Relaxed structures: MnFePd3Ni3

A uniaxial stress strained MnFePd3Ni3 along [001]. Positive strain is tensile. Indices refer to the conventional cell of the ordered crystal (Pmm2). On the tetragonal axes of the simpler crystal in which Ni and Pd aren't told apart, [001] is of the type <001>. The atoms and the rest of the lattice relaxed, so that the only stress is the imposed one.

MnFePd3Ni3 (Pmm2), +0.8% uniaxial strain along [001], spin-polarized, relaxed in PBEsol (VASP):
{"group": "Pmm2", "cell": {"a": 3.685, "b": 3.714, "c": 7.337}, "sites": [["Fe", "1a", 0, 0, 0.5079], ["Mn", "1a", 0, 0, 0.9935], ["Ni", "1c", 0.5, 0, 0.7431], ["Ni", "1d", 0.5, 0.5, 0.5066], ["Ni", "1d", 0.5, 0.5, 0.9941], ["Pd", "1b", 0, 0.5, 0.2537], ["Pd", "1b", 0, 0.5, 0.747], ["Pd", "1c", 0.5, 0, 0.254]]}

MnFePd3Ni3 (Pmm2), +1.6% uniaxial strain along [001], spin-polarized, relaxed in PBEsol (VASP):
{"group": "Pmm2", "cell": {"a": 3.674, "b": 3.704, "c": 7.395}, "sites": [["Fe", "1a", 0, 0, 0.5079], ["Mn", "1a", 0, 0, 0.9936], ["Ni", "1c", 0.5, 0, 0.7431], ["Ni", "1d", 0.5, 0.5, 0.5066], ["Ni", "1d", 0.5, 0.5, 0.9942], ["Pd", "1b", 0, 0.5, 0.2537], ["Pd", "1b", 0, 0.5, 0.7471], ["Pd", "1c", 0.5, 0, 0.254]]}

MnFePd3Ni3 (Pmm2), +2.4% uniaxial strain along [001], spin-polarized, relaxed in PBEsol (VASP):
{"group": "Pmm2", "cell": {"a": 3.663, "b": 3.695, "c": 7.453}, "sites": [["Fe", "1a", 0, 0, 0.5078], ["Mn", "1a", 0, 0, 0.9936], ["Ni", "1c", 0.5, 0, 0.743], ["Ni", "1d", 0.5, 0.5, 0.5066], ["Ni", "1d", 0.5, 0.5, 0.9942], ["Pd", "1b", 0, 0.5, 0.2537], ["Pd", "1b", 0, 0.5, 0.7471], ["Pd", "1c", 0.5, 0, 0.254]]}

MnFePd3Ni3 (Pmm2), +2.4% uniaxial strain along [001], other dimensions held, spin-polarized, relaxed in PBEsol (VASP):
{"group": "Pmm2", "cell": {"a": 3.697, "b": 3.725, "c": 7.453}, "sites": [["Fe", "1a", 0, 0, 0.5078], ["Mn", "1a", 0, 0, 0.9937], ["Ni", "1c", 0.5, 0, 0.7426], ["Ni", "1d", 0.5, 0.5, 0.5065], ["Ni", "1d", 0.5, 0.5, 0.9942], ["Pd", "1b", 0, 0.5, 0.254], ["Pd", "1b", 0, 0.5, 0.7469], ["Pd", "1c", 0.5, 0, 0.2543]]}
